Relaxed structures: TiNi2In

In TiNi2In, every Ti atom was replaced by Mg, Sc or Zr. Each began in the structure of TiNi2In, and the atoms and the lattice relaxed within its symmetry.

TiNi2In (Fm-3m), relaxed in AM05 (VASP):
{"group": "Fm-3m", "cell": {"a": 6.032}, "sites": [["In", "4b", 0, 0, 0.5], ["Ni", "8c", 0.25, 0.25, 0.25], ["Ti", "4a", 0, 0, 0]]}

TiNi2In (Fm-3m), relaxed in TM (VASP):
{"group": "Fm-3m", "cell": {"a": 6.05}, "sites": [["In", "4b", 0, 0, 0.5], ["Ni", "8c", 0.25, 0.25, 0.25], ["Ti", "4a", 0, 0, 0]]}

MgNi2In (Fm-3m), relaxed in LAK (VASP):
{"group": "Fm-3m", "cell": {"a": 6.207}, "sites": [["In", "4b", 0, 0, 0.5], ["Mg", "4a", 0, 0, 0], ["Ni", "8c", 0.25, 0.25, 0.25]]}

MgNi2In (Fm-3m), relaxed in HSE06 (our DFT code):
{"group": "Fm-3m", "cell": {"a": 6.128}, "sites": [["In", "4b", 0, 0, 0.5], ["Mg", "4a", 0, 0, 0], ["Ni", "8c", 0.25, 0.25, 0.25]]}

ScNi2In (Fm-3m), relaxed in LAK (VASP):
{"group": "Fm-3m", "cell": {"a": 6.338}, "sites": [["In", "4b", 0, 0, 0.5], ["Ni", "8c", 0.25, 0.25, 0.25], ["Sc", "4a", 0, 0, 0]]}

ZrNi2In (Fm-3m), relaxed in AM05 (VASP):
{"group": "Fm-3m", "cell": {"a": 6.227}, "sites": [["In", "4b", 0, 0, 0.5], ["Ni", "8c", 0.25, 0.25, 0.25], ["Zr", "4a", 0, 0, 0]]}

ZrNi2In (Fm-3m), relaxed in LAK (VASP):
{"group": "Fm-3m", "cell": {"a": 6.382}, "sites": [["In", "4b", 0, 0, 0.5], ["Ni", "8c", 0.25, 0.25, 0.25], ["Zr", "4a", 0, 0, 0]]}

ZrNi2In (Fm-3m), relaxed in TM (VASP):
{"group": "Fm-3m", "cell": {"a": 6.244}, "sites": [["In", "4b", 0, 0, 0.5], ["Ni", "8c", 0.25, 0.25, 0.25], ["Zr", "4a", 0, 0, 0]]}

ZrNi2In (Fm-3m), relaxed in HSE06 (our DFT code):
{"group": "Fm-3m", "cell": {"a": 6.265}, "sites": [["In", "4b", 0, 0, 0.5], ["Ni", "8c", 0.25, 0.25, 0.25], ["Zr", "4a", 0, 0, 0]]}

ZrNi2In (Fm-3m), held on the lattice of TiNi2In, spin-polarized, relaxed in r2SCAN (our DFT code):
{"group": "Fm-3m", "cell": {"a": 6.067}, "sites": [["In", "4b", 0, 0, 0.5], ["Ni", "8c", 0.25, 0.25, 0.25], ["Zr", "4a", 0, 0, 0]]}

ZrNi2In (Fm-3m), held on the lattice of TiNi2In, spin-polarized, relaxed in PBEsol (our DFT code):
{"group": "Fm-3m", "cell": {"a": 6.037}, "sites": [["In", "4b", 0, 0, 0.5], ["Ni", "8c", 0.25, 0.25, 0.25], ["Zr", "4a", 0, 0, 0]]}

ZrNi2In (Fm-3m), held on the lattice of TiNi2In, spin-polarized, relaxed in LAK (VASP):
{"group": "Fm-3m", "cell": {"a": 6.168}, "sites": [["In", "4b", 0, 0, 0.5], ["Ni", "8c", 0.25, 0.25, 0.25], ["Zr", "4a", 0, 0, 0]]}

ZrNi2In (Fm-3m), held on the lattice of TiNi2In, spin-polarized, relaxed in TM (VASP):
{"group": "Fm-3m", "cell": {"a": 6.05}, "sites": [["In", "4b", 0, 0, 0.5], ["Ni", "8c", 0.25, 0.25, 0.25], ["Zr", "4a", 0, 0, 0]]}
